Relaxed structures from a DFT study of interstitial Si in Al2O3 (R-3c)

They can include metastable forms and reference structures, such as a clean host or a free molecule. Learned potentials proposed many of the starting structures, and made any amorphous part.

A periodic cell (Al76O114Si), relaxed in r2SCAN:
191
Lattice="7.1392 9.6176 4.3319 11.8987 -1.3739 -4.3319 -4.7595 10.9915 -4.3319" pbc="T T T"
O 7.871 8.144 -7.583
O 5.488 9.736 -7.585
O 8.051 10.983 -7.601
Al 7.124 9.606 -6.741
Al 7.146 6.874 -6.255
Al 4.766 10.992 -6.259
Al 9.45 10.972 -6.298
O 11.118 10.765 -5.579
O 10.902 13.841 -5.579
O 8.747 12.49 -5.488
O 8.803 4.246 -5.406
O 10.978 5.495 -5.412
O 4.022 6.794 -5.406
O 8.795 6.764 -5.405
O 11.164 8.321 -5.422
O 1.652 8.354 -5.418
O 6.408 8.362 -5.408
O 3.836 9.623 -5.416
O 8.583 9.613 -5.419
O 1.646 10.888 -5.415
O 6.407 10.877 -5.421
Al 11.898 12.366 -5.424
O 4.046 12.471 -5.426
O 6.217 13.739 -5.423
O 8.762 15.024 -5.422
O 6.226 5.541 -5.341
Al 11.891 4.123 -4.572
Al 0.002 8.238 -4.572
Al 4.758 8.263 -4.572
Al 9.515 8.251 -4.569
Al 2.405 12.37 -4.591
Al 7.136 12.357 -4.572
Al 9.526 16.488 -4.569
Al 7.19 4.173 -4.532
Al 11.892 1.374 -4.099
Al 9.536 5.51 -4.087
Al -2.39 9.596 -4.102
Al 2.382 9.613 -4.099
Al 7.13 9.613 -4.093
Al 11.914 9.56 -4.133
Al 4.783 13.742 -4.102
Al 9.459 13.755 -4.133
Al 11.898 17.871 -4.092
Al 4.738 5.543 -4.033
O 10.256 1.264 -3.251
O 12.612 2.868 -3.273
O 8.062 8.244 -3.251
O 12.834 8.185 -3.265
O 3.296 8.251 -3.251
O 0.729 9.489 -3.274
O 5.482 9.504 -3.253
O -1.674 11.081 -3.309
O 3.121 11.1 -3.269
O 0.909 12.377 -3.258
O 5.669 12.364 -3.25
O -1.636 13.634 -3.258
O 3.139 13.621 -3.309
O 7.809 13.646 -3.265
O 15.05 15.267 -3.265
O 10.246 17.749 -3.251
O 8.077 -0.007 -3.226
O 7.9 2.871 -3.191
O 5.668 4.113 -3.24
O 10.442 4.128 -3.247
O 3.082 5.407 -3.191
O 7.882 5.392 -3.229
O 12.621 5.382 -3.248
O 0.722 6.98 -3.247
O 5.486 7 -3.226
O 10.25 6.985 -3.241
O -1.453 8.241 -3.248
O 10.253 9.516 -3.247
O 12.814 10.78 -3.248
O 7.81 11.082 -3.23
O 10.067 12.366 -3.248
Si 11.898 12.366 -3.249
O 12.813 13.953 -3.249
O 5.488 15.232 -3.248
O 10.252 15.216 -3.248
O 8.062 16.483 -3.241
O 12.83 16.549 -3.23
Al 14.248 2.789 -2.466
Al -0.02 10.946 -2.465
Al 2.429 15.12 -2.466
Al 4.759 2.748 -2.358
Al 9.541 2.748 -2.396
Al -2.376 6.88 -2.404
Al 2.368 6.89 -2.396
Al 7.143 6.88 -2.401
Al 11.904 6.862 -2.404
Al 14.32 10.949 -2.363
Al 4.777 10.985 -2.409
Al 9.46 10.976 -2.364
Al 7.128 15.113 -2.404
Al 11.914 15.173 -2.364
Al 9.525 19.226 -2.401
Al 2.431 12.317 -1.966
Al 0.016 16.557 -1.966
Al 4.744 -0.021 -1.908
Al 2.368 4.145 -1.908
Al 7.164 4.12 -1.907
Al 11.885 4.132 -1.927
Al -0.002 8.229 -1.927
Al 9.525 8.241 -1.927
Al 14.278 8.236 -1.923
Al 4.755 8.25 -1.927
Al 7.131 12.37 -1.923
Al 16.656 12.373 -1.926
Al 4.773 16.494 -1.927
Al 9.512 16.483 -1.927
O 1.467 10.949 -1.156
O 1.775 13.865 -1.247
O 1.682 16.407 -1.156
O 4.029 1.484 -1.084
O 1.465 2.748 -1.084
O 6.218 2.749 -1.084
O -0.732 4.01 -1.086
O 4.028 4.012 -1.084
O 8.807 4.021 -1.075
O 1.633 5.618 -1.075
O 6.405 5.601 -1.084
O 11.167 5.607 -1.08
O 15.931 5.621 -1.087
O 3.834 6.887 -1.094
O 8.597 6.872 -1.086
O 13.357 6.863 -1.074
O 1.651 8.133 -1.091
O 6.406 8.129 -1.084
O 11.172 8.115 -1.075
O 15.935 8.131 -1.076
O 4.034 9.729 -1.09
O 8.763 9.705 -1.074
O 6.212 10.987 -1.077
O 15.77 10.981 -1.074
O 4.041 12.245 -1.087
Al 11.898 12.366 -1.071
O 6.403 13.854 -1.073
O 3.869 15.126 -1.09
O 8.579 15.119 -1.075
O 6.41 16.379 -1.079
O 4.029 17.973 -1.091
O 6.216 19.216 -1.075
O 13.583 9.698 -1.009
O 8.745 12.24 -1.008
O 10.902 10.889 -0.918
O 13.675 12.242 -0.918
O 11.117 13.967 -0.918
Al 2.37 1.35 -0.26
Al 4.742 5.516 -0.259
Al 9.522 5.502 -0.24
Al 11.916 9.548 -0.201
Al 2.388 9.621 -0.239
Al 7.123 9.608 -0.24
Al 16.674 9.609 -0.241
Al 4.755 13.733 -0.237
Al 9.448 13.759 -0.2
Al 2.372 17.869 -0.24
Al 4.759 2.748 0.192
Al 11.901 6.848 0.245
Al 2.365 6.89 0.23
Al 7.141 6.875 0.232
Al 4.767 10.987 0.24
Al 7.117 15.123 0.245
Al 2.421 15.157 0.199
Al 9.488 10.95 0.299
Al 14.329 10.986 0.3
O 3.293 5.527 1.023
O 5.485 4.217 1.073
O 8.075 5.506 1.059
O 5.484 6.772 1.063
O 10.251 6.754 1.085
O 3.116 8.346 1.081
O 7.864 8.347 1.08
O 12.626 8.339 1.102
O 5.686 9.614 1.079
O 10.434 9.584 1.141
O 3.156 10.841 1.102
O 7.853 10.869 1.106
O 12.625 10.897 1.091
O 5.487 12.478 1.081
O 10.262 12.471 1.091
O 3.29 13.741 1.085
O 8.047 13.749 1.103
O 5.483 15.003 1.091
Al 9.507 8.225 1.936
Al 4.756 8.263 1.923
Al 7.127 12.365 1.931
Al 7.135 9.612 2.405
O 6.215 8.248 3.242
O 8.776 9.495 3.237
O 6.415 11.102 3.248

A periodic cell (Al76O114Si, charge -2), relaxed in r2SCAN:
191
Lattice="7.1392 9.6176 4.3319 11.8987 -1.3739 -4.3319 -4.7595 10.9915 -4.3319" pbc="T T T"
O 8.022 11.087 -7.762
O 7.602 8.181 -7.727
O 5.401 9.754 -7.609
Al 7.04 9.781 -6.826
O 9.374 8.348 -6.35
Al 4.675 11.003 -6.264
Al 9.803 11.315 -6.335
Al 7.118 6.903 -6.247
O 6.262 10.967 -5.469
O 11.399 10.976 -5.458
O 8.796 12.629 -5.454
O 8.792 4.121 -5.377
O 6.186 5.471 -5.407
O 10.984 5.497 -5.409
O 3.981 6.727 -5.398
O 6.276 8.248 -5.365
O 1.629 8.348 -5.417
O 3.791 9.607 -5.413
Si 8.809 9.672 -5.419
O 1.634 10.888 -5.404
O 3.993 12.491 -5.418
O 6.211 13.734 -5.413
O 10.996 13.773 -5.4
O 8.78 15.069 -5.429
O 8.688 6.483 -5.262
O 11.456 8.297 -5.299
Al 9.769 7.872 -4.674
Al 7.115 4.103 -4.568
Al 11.911 4.144 -4.573
Al 4.69 8.21 -4.561
Al -0.033 8.254 -4.591
Al 7.135 12.305 -4.614
Al 2.375 12.368 -4.558
Al 9.51 16.506 -4.561
Al 11.968 12.415 -4.542
Al 11.864 1.429 -4.142
Al 4.755 5.48 -4.09
Al 2.369 9.622 -4.094
Al 4.772 13.73 -4.085
Al 9.512 13.745 -4.095
Al 11.882 17.848 -4.092
Al 9.458 5.371 -4.027
Al 7.101 9.38 -4.007
Al 11.919 9.63 -4.045
Al -2.426 9.688 -3.803
O -1.465 11.305 -3.411
O 10.206 1.287 -3.297
O 12.612 2.908 -3.269
O 5.664 4.1 -3.254
O 3.104 5.376 -3.254
O 12.626 5.404 -3.252
O -1.394 8.139 -3.288
O 3.124 11.103 -3.258
O 7.853 11.079 -3.27
O 0.974 12.4 -3.263
O 10.45 12.357 -3.264
O 7.864 13.623 -3.257
O -1.623 13.811 -3.305
O 12.751 16.446 -3.264
O 8.018 0.002 -3.239
O 7.851 2.83 -3.23
O 10.438 4.093 -3.223
O 7.835 5.308 -3.178
O 5.451 6.936 -3.192
O 10.26 6.891 -3.216
O 0.772 6.964 -3.249
O 3.288 8.239 -3.249
O 12.867 8.244 -3.201
O 0.743 9.506 -3.249
O 5.455 9.473 -3.22
O 12.659 11.122 -3.225
O 5.677 12.359 -3.242
O 3.133 13.639 -3.231
O 12.644 13.631 -3.237
O 5.488 15.214 -3.238
O 10.225 15.219 -3.246
O 15.012 15.246 -3.219
O 8.05 16.484 -3.239
O 10.228 17.747 -3.242
O 7.976 8.14 -3.019
O 10.413 9.491 -3.032
Al 4.741 2.746 -2.425
Al 9.506 2.724 -2.391
Al 14.249 2.877 -2.416
Al -2.379 6.838 -2.372
Al 2.405 6.856 -2.404
Al 11.913 6.874 -2.367
Al 0.063 11.016 -2.398
Al 4.766 10.983 -2.409
Al 9.525 10.956 -2.428
Al 14.286 10.992 -2.397
Al 2.39 15.117 -2.386
Al 7.133 15.097 -2.406
Al 11.88 15.104 -2.398
Al 9.487 19.227 -2.4
Al 7.097 6.791 -2.32
Al 0.07 8.216 -1.959
Al 7.143 12.35 -1.953
Al 4.738 0.012 -1.912
Al 2.389 4.138 -1.947
Al 7.139 4.089 -1.906
Al 11.875 4.127 -1.911
Al 4.764 8.235 -1.901
Al 9.486 8.234 -1.923
Al 14.272 8.25 -1.916
Al 11.891 12.348 -1.911
Al 16.662 12.331 -1.93
Al 2.411 12.391 -1.917
Al 0.013 16.506 -1.912
Al 4.761 16.505 -1.892
Al 9.496 16.478 -1.924
O 4.026 1.55 -1.133
O 6.219 2.748 -1.076
O 1.459 2.789 -1.148
O -0.723 4.032 -1.098
O 4.044 4.046 -1.105
O 8.792 3.997 -1.062
O 1.659 5.612 -1.083
O 11.165 5.591 -1.057
O 15.908 5.613 -1.083
O 3.845 6.864 -1.075
O 13.354 6.875 -1.065
O 1.7 8.116 -1.086
O 15.902 8.136 -1.082
O 4.035 9.728 -1.077
O 8.782 9.73 -1.053
O 13.534 9.727 -1.072
O 1.55 11.017 -1.079
O 6.222 10.979 -1.09
O 15.718 10.972 -1.094
O 8.785 12.248 -1.102
O 13.541 12.245 -1.072
O 4.054 12.26 -1.081
O 6.414 13.839 -1.087
O 11.154 13.836 -1.091
O 1.707 13.89 -1.067
O 3.861 15.127 -1.055
O 8.591 15.101 -1.091
O 1.659 16.387 -1.074
O 6.423 16.356 -1.087
O 4.021 17.966 -1.056
O 6.227 19.245 -1.08
O 6.41 5.572 -1.043
O 8.601 6.832 -1.007
O 6.368 8.102 -0.998
O 11.157 8.087 -1.034
O 10.98 11.016 -1.031
Al 2.351 1.398 -0.296
Al 16.64 9.618 -0.254
Al 9.506 13.725 -0.256
Al 2.358 17.892 -0.26
Al 4.762 5.504 -0.225
Al 9.518 5.48 -0.2
Al 2.388 9.627 -0.234
Al 7.136 9.604 -0.227
Al 11.875 9.604 -0.232
Al 4.774 13.741 -0.238
Al 4.784 2.773 0.207
Al 2.384 6.897 0.233
Al 4.765 10.991 0.234
Al 9.515 10.981 0.234
Al 14.254 10.983 0.244
Al 7.142 15.123 0.236
Al 7.157 6.872 0.291
Al 11.875 6.869 0.269
Al 2.41 15.142 0.261
O 5.497 4.241 1.095
O 3.308 5.547 1.082
O 8.061 5.485 1.118
O 10.245 6.747 1.129
O 5.49 6.751 1.105
O 3.121 8.361 1.081
O 7.868 8.358 1.118
O 12.618 8.352 1.091
O 5.674 9.628 1.08
O 10.43 9.615 1.102
O 3.126 10.889 1.093
O 7.864 10.885 1.075
O 12.62 10.877 1.089
O 5.493 12.478 1.074
O 10.234 12.488 1.066
O 3.31 13.741 1.089
O 8.055 13.749 1.059
O 5.495 14.988 1.092
Al 4.755 8.254 1.924
Al 7.152 12.369 1.899
Al 9.515 8.244 2.028
Al 7.132 9.624 2.413
O 6.161 8.248 3.204
O 6.37 11.124 3.2
O 8.776 9.518 3.252

A periodic cell (Al76O114Si, charge -4), relaxed in r2SCAN:
191
Lattice="7.1392 9.6176 4.3319 11.8987 -1.3739 -4.3319 -4.7595 10.9915 -4.3319" pbc="T T T"
O 7.851 8.142 -7.569
O 5.482 9.752 -7.569
O 8.086 10.974 -7.602
Al 7.137 9.654 -6.75
Al 9.498 13.616 -6.559
Al 4.746 11.029 -6.271
Al 7.12 6.906 -6.241
Al 9.567 10.939 -6.247
O 1.655 8.417 -5.46
O 8.766 4.246 -5.433
O 6.211 5.517 -5.408
O 10.883 5.597 -5.434
O 4.027 6.779 -5.397
O 8.747 6.789 -5.399
O 6.393 8.399 -5.417
O 11.16 8.367 -5.402
O 3.841 9.648 -5.414
O 8.591 9.611 -5.417
O 1.649 10.897 -5.417
O 6.424 10.938 -5.443
O 11.217 10.858 -5.382
O 4.001 12.481 -5.413
O 11.028 13.768 -5.364
O 5.995 13.934 -5.252
O 8.814 15.006 -5.309
O 9.017 12.335 -5.193
Al 7.18 12.573 -4.949
Al -0.029 8.281 -4.663
Al 7.137 4.143 -4.559
Al 4.748 8.271 -4.566
Al 9.504 8.255 -4.561
Al 2.385 12.363 -4.565
Al 11.908 12.376 -4.547
Al 9.523 16.505 -4.534
Al 4.731 5.504 -4.073
Al 9.518 5.52 -4.067
Al -2.402 9.622 -4.09
Al 2.357 9.626 -4.087
Al 11.901 9.625 -4.087
Al 7.131 9.687 -4.089
Al 11.897 17.892 -4.079
Al 11.956 1.576 -3.951
Al 4.738 13.747 -4.004
Al 9.539 13.747 -3.998
O 0.749 7.279 -3.436
O 8.04 0.006 -3.252
O 10.18 1.288 -3.269
O 7.859 2.882 -3.256
O 5.692 4.136 -3.26
O 10.419 4.14 -3.256
O 3.095 5.357 -3.263
O 7.855 5.414 -3.256
O 5.486 6.996 -3.271
O -1.502 8.278 -3.256
O 3.283 8.258 -3.259
O 8.039 8.265 -3.252
O 5.469 9.52 -3.266
O 10.246 9.52 -3.251
O 0.714 9.62 -3.259
O 7.855 13.646 -3.273
O 10.21 7.02 -3.222
O 12.803 8.295 -3.207
O -1.652 11.053 -3.231
O 3.1 11.106 -3.249
O 7.875 11.056 -3.2
O 12.634 11.113 -3.238
O 0.95 12.385 -3.235
O 5.635 12.352 -3.242
O 10.501 12.384 -3.187
O -1.541 13.479 -3.163
O 3.1 13.634 -3.216
O 12.652 13.648 -3.225
O 10.262 15.238 -3.19
O 14.996 15.24 -3.239
O 5.446 15.261 -3.187
O 8.063 16.493 -3.192
O 12.82 16.507 -3.222
O 10.262 17.764 -3.213
O 12.619 5.609 -2.977
Al 4.774 2.754 -2.389
Al 9.492 2.808 -2.354
Al 2.314 6.846 -2.367
Al -2.405 6.901 -2.411
Al 7.118 6.892 -2.406
Al 0.006 11.033 -2.403
Al 4.751 11.004 -2.415
Al 9.515 10.996 -2.411
Al 14.259 10.983 -2.401
Al 2.386 15.126 -2.395
Al 11.911 15.127 -2.38
Al 9.517 19.254 -2.404
O 12.29 2.292 -2.315
Al 11.837 6.979 -2.309
Al 7.109 15.108 -2.316
O 0.928 5.619 -2.086
Al 2.308 4.031 -1.99
Al 11.936 4.162 -2.013
Al -0.004 8.307 -1.991
Al 7.123 12.346 -2.042
Al 16.566 12.343 -1.988
Al 4.761 0.021 -1.922
Al 7.096 4.148 -1.907
Al 4.728 8.248 -1.94
Al 9.481 8.262 -1.922
Al 14.28 8.261 -1.893
Al 2.375 12.371 -1.915
Al 11.901 12.371 -1.903
Al 0.055 16.525 -1.885
Al 4.756 16.498 -1.911
Al 9.508 16.501 -1.893
O 1.459 2.448 -1.332
O -0.904 3.897 -1.201
O 8.816 12.224 -1.161
O 6.394 13.818 -1.158
O 4.05 1.467 -1.071
O 6.266 2.717 -1.087
O 4.206 3.972 -1.106
O 8.689 4.071 -1.064
O 6.396 5.649 -1.084
O 3.833 6.892 -1.143
O 8.59 6.882 -1.076
O 1.602 8.127 -1.07
O 6.405 8.156 -1.117
O 11.136 8.175 -1.058
O 15.927 8.156 -1.065
O 4 9.732 -1.089
O 8.793 9.715 -1.077
O 13.53 9.745 -1.07
O 1.467 10.992 -1.066
O 6.188 10.98 -1.109
O 10.989 10.981 -1.082
O 15.683 10.985 -1.097
O 4.004 12.259 -1.085
O 13.541 12.271 -1.072
O 1.652 13.856 -1.06
O 11.178 13.863 -1.08
O 3.831 15.115 -1.062
O 6.386 16.413 -1.105
O 4.018 17.967 -1.067
O 6.206 19.261 -1.1
O 11.143 5.648 -1.013
O 15.961 5.652 -1.002
O 13.371 6.952 -0.957
O 8.596 15.13 -1.029
O 1.674 16.386 -1.045
Al -0.147 5.452 -0.657
Al 7.117 9.623 -0.263
Al 16.683 9.652 -0.254
Al 4.823 13.74 -0.281
Al 9.501 13.692 -0.276
Al 2.369 1.361 -0.248
Al 9.511 5.486 -0.22
Al 4.719 5.55 -0.235
Al 2.36 9.6 -0.226
Al 11.889 9.635 -0.218
Al 2.378 17.881 -0.222
Si 1.776 4.704 0.096
Al 4.779 2.773 0.249
Al 7.172 6.884 0.237
Al 4.735 10.98 0.216
Al 9.492 10.989 0.235
Al 14.281 11.007 0.245
Al 2.39 15.12 0.247
Al 11.894 6.857 0.29
Al 2.285 6.886 0.474
Al 7.3 15.147 0.543
O 8.034 13.45 0.866
O 7.821 10.801 1.009
O 5.435 12.456 1.024
O 10.304 12.454 1.033
O 5.531 4.241 1.109
O 8.065 5.509 1.104
O 10.236 6.793 1.102
O 5.648 6.852 1.132
O 3.096 8.42 1.119
O 7.888 8.353 1.079
O 12.606 8.38 1.103
O 5.652 9.602 1.057
O 10.434 9.64 1.093
O 3.094 10.895 1.086
O 12.635 10.891 1.086
O 3.276 13.745 1.087
O 5.493 15.024 1.072
O 3.612 5.82 1.205
Al 4.767 8.239 1.929
Al 9.511 8.261 1.93
Al 7.087 12.266 1.912
Al 7.139 9.604 2.395
O 6.354 11.038 3.192
O 6.226 8.261 3.282
O 8.786 9.453 3.26

A periodic cell (Al76O114Si, charge -3, atomic moments summing to 0.6 μB), relaxed in r2SCAN:
191
Lattice="7.1392 9.6176 4.3319 11.8987 -1.3739 -4.3319 -4.7595 10.9915 -4.3319" pbc="T T T"
O 7.854 8.138 -7.576
O 5.494 9.734 -7.574
O 8.078 10.973 -7.591
Al 7.143 9.642 -6.746
Al 4.767 11.006 -6.267
Al 7.1 6.898 -6.246
Al 9.525 11.004 -6.248
O 1.668 8.414 -5.477
O 8.767 4.239 -5.434
O 6.208 5.499 -5.416
O 10.815 5.667 -5.403
O 4.03 6.761 -5.406
O 8.711 6.803 -5.397
O 6.388 8.385 -5.414
O 11.163 8.377 -5.418
O 3.85 9.634 -5.413
O 8.591 9.622 -5.42
O 1.664 10.891 -5.423
O 6.426 10.914 -5.431
O 11.188 10.881 -5.411
O 4.036 12.474 -5.419
O 11.017 13.743 -5.383
O 8.828 15.017 -5.362
O 8.9 12.406 -5.271
O 6.131 13.813 -5.325
Al 11.574 4.123 -4.918
Al -0.015 8.273 -4.675
Al 7.134 4.125 -4.572
Al 4.738 8.252 -4.559
Al 9.509 8.263 -4.579
Al 2.41 12.346 -4.572
Al 7.162 12.429 -4.635
Al 11.906 12.371 -4.566
Al 9.526 16.503 -4.544
Al 11.964 1.489 -4.052
Al 4.742 5.495 -4.079
Al 9.476 5.558 -4.065
Al -2.395 9.614 -4.091
Al 2.365 9.596 -4.072
Al 7.127 9.644 -4.099
Al 11.895 9.621 -4.099
Al 9.534 13.747 -4.081
Al 4.77 13.751 -4.069
Al 11.9 17.877 -4.081
O 0.803 7.289 -3.467
O 8.061 -0.001 -3.255
O 10.226 1.261 -3.266
O 7.885 2.868 -3.265
O 5.71 4.119 -3.268
O 10.418 4.143 -3.296
O 3.102 5.326 -3.276
O 5.498 6.982 -3.274
O -1.493 8.273 -3.263
O 5.483 9.518 -3.254
O 10.24 9.521 -3.266
O 0.715 9.628 -3.262
O 3.113 11.103 -3.251
O 12.628 11.106 -3.254
O 5.682 12.356 -3.258
O 7.853 5.403 -3.245
O 10.212 7.024 -3.221
O 3.303 8.241 -3.237
O 8.042 8.263 -3.249
O 12.81 8.282 -3.22
O -1.656 11.088 -3.245
O 7.86 11.096 -3.245
O 0.946 12.39 -3.24
O 10.477 12.374 -3.224
O -1.606 13.583 -3.223
O 3.128 13.628 -3.239
O 7.876 13.641 -3.235
O 12.648 13.634 -3.241
O 5.468 15.237 -3.213
O 10.259 15.228 -3.216
O 14.994 15.235 -3.245
O 8.069 16.483 -3.207
O 12.82 16.495 -3.233
O 10.268 17.754 -3.226
O 12.627 5.552 -2.979
O 12.467 2.526 -2.681
Al 4.855 2.715 -2.401
Al 9.536 2.763 -2.396
Al 14.286 2.761 -2.41
Al -2.416 6.911 -2.412
Al 7.117 6.886 -2.398
Al -0.003 11.036 -2.407
Al 4.763 11.003 -2.415
Al 9.518 10.998 -2.433
Al 14.255 10.978 -2.41
Al 2.397 15.109 -2.406
Al 11.901 15.111 -2.394
Al 9.529 19.245 -2.404
Al 2.314 6.746 -2.251
Al 11.851 6.953 -2.324
Al 7.122 15.111 -2.309
Al 2.472 3.868 -2.063
Al 11.923 4.149 -1.961
O 0.722 5.735 -2.035
Al 0.019 8.293 -2.005
Al 16.57 12.331 -1.984
Al 7.139 12.361 -1.957
Al 4.773 -0.003 -1.927
Al 7.143 4.136 -1.914
Al 4.74 8.256 -1.944
Al 9.488 8.253 -1.928
Al 14.285 8.254 -1.897
Al 2.387 12.373 -1.927
Al 11.898 12.359 -1.925
Al 0.053 16.502 -1.875
Al 4.762 16.486 -1.917
Al 9.513 16.495 -1.901
O 1.428 2.463 -1.222
O 4.06 1.454 -1.073
O 6.301 2.706 -1.101
O -0.903 3.868 -1.142
O 4.225 3.93 -1.124
O 8.769 4.036 -1.082
O 6.414 5.619 -1.077
O 3.922 6.916 -1.099
O 8.591 6.873 -1.078
O 6.417 8.147 -1.106
O 15.938 8.148 -1.069
O 1.616 8.172 -1.061
O 11.142 8.157 -1.07
O 4.018 9.747 -1.087
O 8.788 9.718 -1.096
O 13.54 9.734 -1.082
O 1.463 11.014 -1.07
O 6.212 10.983 -1.101
O 10.993 10.964 -1.101
O 15.693 10.971 -1.099
O 8.826 12.216 -1.142
O 4.028 12.263 -1.095
O 13.544 12.256 -1.086
O 6.406 13.822 -1.123
O 11.177 13.844 -1.091
O 1.66 13.853 -1.073
O 3.839 15.111 -1.071
O 1.678 16.379 -1.059
O 6.387 16.404 -1.111
O 4.021 17.959 -1.076
O 6.209 19.25 -1.104
O 11.143 5.627 -1.022
O 15.961 5.639 -1.029
O 13.372 6.939 -0.979
O 8.596 15.128 -1.037
Si 1.77 4.966 -0.333
Al 7.129 9.61 -0.254
Al 4.819 13.748 -0.271
Al 9.507 13.713 -0.301
Al 2.388 1.323 -0.233
Al 4.722 5.522 -0.233
Al 9.517 5.495 -0.219
Al 2.369 9.639 -0.239
Al 11.901 9.614 -0.23
Al 16.686 9.635 -0.247
Al 2.384 17.87 -0.227
Al 4.791 2.758 0.238
Al 7.145 6.866 0.237
Al 4.749 10.982 0.219
Al 9.516 10.957 0.207
Al 14.297 10.991 0.234
Al 2.39 15.113 0.239
Al 11.901 6.85 0.282
Al 2.282 6.973 0.44
Al 7.3 15.167 0.571
O 8.097 13.477 0.925
O 7.853 10.808 1.027
O 10.356 12.387 1.025
O 5.459 12.456 1.036
O 5.537 4.226 1.093
O 8.066 5.496 1.091
O 5.563 6.798 1.113
O 10.237 6.777 1.093
O 7.875 8.337 1.079
O 3.119 8.416 1.125
O 12.618 8.368 1.093
O 5.67 9.602 1.06
O 10.44 9.617 1.08
O 3.103 10.894 1.078
O 12.66 10.865 1.075
O 3.282 13.732 1.077
O 5.481 15.015 1.085
O 3.494 5.625 1.249
Al 4.779 8.244 1.939
Al 9.515 8.244 1.925
Al 7.106 12.277 1.908
Al 7.15 9.597 2.398
O 6.371 11.035 3.205
O 6.23 8.246 3.264
O 8.792 9.447 3.254
